Tetragonal BaCaW2S8 from first principles

BaCaW2S8 was built from BaWO4 (I41/a) by replacing O by S, then replacing 50% of the Ba by Ca in an ordered pattern.

Method
The geometry is from r2SCAN (our DFT code, 500 eV cutoff) under symmetry constraints. Single-point runs followed with the hybrid HSE06 (our DFT code). Values from PBEsol (our DFT code) and the machine-learned potential SevenNet-0+D3(BJ) follow a separate relaxation.

Computing times, on virtual CPUs of a shared AMD EPYC server
Method | k-points | One run
r2SCAN (our DFT code) | 4×4×4 | 54 s on 1 CPU
PBEsol (our DFT code) | 4×4×4 | 35 s on 1 CPU
r2SCAN+D3(BJ) (our DFT code) | 4×4×4 | 32 s on 1 CPU
TASK (VASP) | 4×4×4 | not given
HSE06 (our DFT code) | 2×2×2 | 40 s on 1 CPU
DSH (our DFT code) | 2×2×2 | 48 s on 1 CPU
SevenNet-0+D3(BJ) | n/a | under 1 s on 1 CPU
One run is the wall time to compute the 12-atom cell from scratch, at fixed geometry with those k-points, plus any analysis of its bands, orbitals and charges, which differs between methods. One run of DSH (our DFT code) leaves out the run for its permittivity.

A machine-learned potential finds that this structure, once disturbed, distorts and gains at least 6 meV per atom. Spin-orbit coupling is left out of the properties listed below, though the crystal holds W. The formation energy's elemental references include the S8 molecule.

Structure
Tetragonal, I-4 (No. 82), with a = 6.365 Å, c = 15.786 Å
S 8g (0.243, 0.137, 0.1756), 8g (0.115, 0.255, 0.4188)
Ca 2c (0, 1/2, 1/4)
Ba 2a (0, 0, 0)
W 2d (1/2, 0, 1/4), 2b (0, 0, 1/2)

Ba has 8 S at 3.18 to 3.29 Å; Ca has 8 S at 3.02 to 3.17 Å; W has 4 S at 2.19 to 2.20 Å.

Stability
At 0 K, r2SCAN finds a vibration that is very soft or unstable.

Properties
Property | Method and value
Band gap (eV) | r2SCAN gives 1.47, HSE06 gives 1.98, PBEsol gives 1.10
Formation energy (eV/atom) | r2SCAN gives −1.158, PBEsol gives −0.952, SevenNet-0+D3(BJ) gives −1.117
Volume per atom (Å³) | r2SCAN gives 26.65, PBEsol gives 25.40, SevenNet-0+D3(BJ) gives 25.54
Bulk modulus (GPa) | SevenNet-0+D3(BJ) gives 40
Harmonic-mean electron mass (m_e) | r2SCAN gives 1.047, PBEsol gives 0.934
Harmonic-mean hole mass (m_e) | r2SCAN gives 1.56, PBEsol gives 1.42

In r2SCAN the gap is nearly direct; the valence edge is mainly S p.